Relaxed structures: HfZr2S5Se

In HfZr2S5Se, every Zr atom was replaced by Ti or Ta. Each began in the structure of HfZr2S5Se, and the atoms and the lattice relaxed within its symmetry.

HfTi2S5Se (P3m1), held on the lattice of HfZr2S5Se, relaxed in PBE+D3(BJ) (GPAW):
{"group": "P3m1", "cell": {"a": 3.64, "c": 17.336}, "sites": [["Hf", "1b", "1/3", "2/3", 0.6709], ["S", "1a", 0, 0, 0.0794], ["S", "1a", 0, 0, 0.7544], ["S", "1c", "2/3", "1/3", 0.2477], ["S", "1c", "2/3", "1/3", 0.5872], ["S", "1c", "2/3", "1/3", 0.9274], ["Se", "1a", 0, 0, 0.4098], ["Ti", "1b", "1/3", "2/3", 0.0032], ["Ti", "1b", "1/3", "2/3", 0.32]]}
